Relaxed structures: Fe2TlSe2

In Fe2TlSe2, one Fe atom in 10 was replaced by Co, Cu or Zn. All runs used one cell of 25 atoms, in which the atoms and the lattice relaxed.

Fe2TlSe2 (I4/mmm), spin-polarized, relaxed in r2SCAN (doubtful: the cell's symmetry or starting geometry may have kept it from a lower structure):
{"group": "I4/mmm", "cell": {"a": 3.836, "c": 14.723}, "sites": [["Fe", "4d", 0, 0.5, 0.25], ["Se", "4e", 0, 0, 0.3597], ["Tl", "2a", 0, 0, 0]]}

Co substituting for Fe in Fe2TlSe2 (I4/mmm), 1 in 10, spin-polarized, relaxed in r2SCAN (doubtful: the cells may differ in a second way, such as a distortion that only some of them made, so their differences needn't come from the stated change):
{"group": "I-4", "cell": {"a": 8.578, "c": 14.794}, "sites": [["Co", "2d", 0, 0.5, 0.75], ["Fe", "2c", 0, 0.5, 0.25], ["Fe", "8g", 0.0927, 0.7928, 0.2517], ["Fe", "8g", 0.0984, 0.822, 0.7511], ["Se", "4e", 0, 0, 0.3664], ["Se", "8g", 0.0993, 0.3017, 0.136], ["Se", "8g", 0.1046, 0.3011, 0.8513], ["Tl", "2a", 0, 0, 0], ["Tl", "8g", 0.1018, 0.3024, 0.5001]]}

Co substituting for Fe in Fe2TlSe2 (I4/mmm), 1 in 10, spin-polarized, relaxed in PBEsol:
{"group": "I-4", "cell": {"a": 8.083, "c": 14.934}, "sites": [["Co", "2d", 0, 0.5, 0.75], ["Fe", "2c", 0, 0.5, 0.25], ["Fe", "8g", 0.0976, 0.7999, 0.2489], ["Fe", "8g", 0.1005, 0.7999, 0.7501], ["Se", "4e", 0, 0, 0.3579], ["Se", "8g", 0.0988, 0.3025, 0.8569], ["Se", "8g", 0.102, 0.3007, 0.1412], ["Tl", "2a", 0, 0, 0], ["Tl", "8g", 0.1008, 0.3001, 0.4985]]}

Cu substituting for Fe in Fe2TlSe2 (I4/mmm), 1 in 10, spin-polarized, relaxed in r2SCAN (doubtful: the cells may differ in a second way, such as a distortion that only some of them made, so their differences needn't come from the stated change):
{"group": "I-4", "cell": {"a": 8.613, "c": 14.726}, "sites": [["Cu", "2d", 0, 0.5, 0.75], ["Fe", "2c", 0, 0.5, 0.25], ["Fe", "8g", 0.0901, 0.7902, 0.25], ["Fe", "8g", 0.1015, 0.8201, 0.7507], ["Se", "4e", 0, 0, 0.3651], ["Se", "8g", 0.1014, 0.3033, 0.135], ["Se", "8g", 0.1043, 0.2978, 0.8508], ["Tl", "2a", 0, 0, 0], ["Tl", "8g", 0.1018, 0.3023, 0.4992]]}

Cu substituting for Fe in Fe2TlSe2 (I4/mmm), 1 in 10, spin-polarized, relaxed in PBEsol:
{"group": "I-4", "cell": {"a": 8.092, "c": 14.896}, "sites": [["Cu", "2d", 0, 0.5, 0.75], ["Fe", "2c", 0, 0.5, 0.25], ["Fe", "8g", 0.0946, 0.7979, 0.2498], ["Fe", "8g", 0.0996, 0.801, 0.7506], ["Se", "4e", 0, 0, 0.3572], ["Se", "8g", 0.1039, 0.3017, 0.1418], ["Se", "8g", 0.1048, 0.2932, 0.8574], ["Tl", "2a", 0, 0, 0], ["Tl", "8g", 0.0994, 0.3022, 0.5027]]}

Zn substituting for Fe in Fe2TlSe2 (I4/mmm), 1 in 10, spin-polarized, relaxed in r2SCAN (doubtful: the cells may differ in a second way, such as a distortion that only some of them made, so their differences needn't come from the stated change):
{"group": "I-4", "cell": {"a": 8.654, "c": 14.732}, "sites": [["Fe", "2c", 0, 0.5, 0.25], ["Fe", "8g", 0.0937, 0.7833, 0.2522], ["Fe", "8g", 0.1023, 0.8292, 0.7526], ["Se", "4e", 0, 0, 0.3654], ["Se", "8g", 0.0966, 0.3018, 0.1333], ["Se", "8g", 0.1062, 0.2988, 0.8493], ["Tl", "2a", 0, 0, 0], ["Tl", "8g", 0.0992, 0.2996, 0.4965], ["Zn", "2d", 0, 0.5, 0.75]]}

Zn substituting for Fe in Fe2TlSe2 (I4/mmm), 1 in 10, spin-polarized, relaxed in PBEsol (doubtful: it relaxed to a cell whose proportions differ from the given one's by over 8%):
{"group": "I-4", "cell": {"a": 8.096, "c": 14.987}, "sites": [["Fe", "2c", 0, 0.5, 0.25], ["Fe", "8g", 0.0926, 0.8007, 0.2497], ["Fe", "8g", 0.1003, 0.796, 0.7497], ["Se", "4e", 0, 0, 0.3573], ["Se", "8g", 0.1065, 0.3035, 0.1429], ["Se", "8g", 0.1065, 0.2845, 0.861], ["Tl", "2a", 0, 0, 0], ["Tl", "8g", 0.0968, 0.3025, 0.5038], ["Zn", "2d", 0, 0.5, 0.75]]}
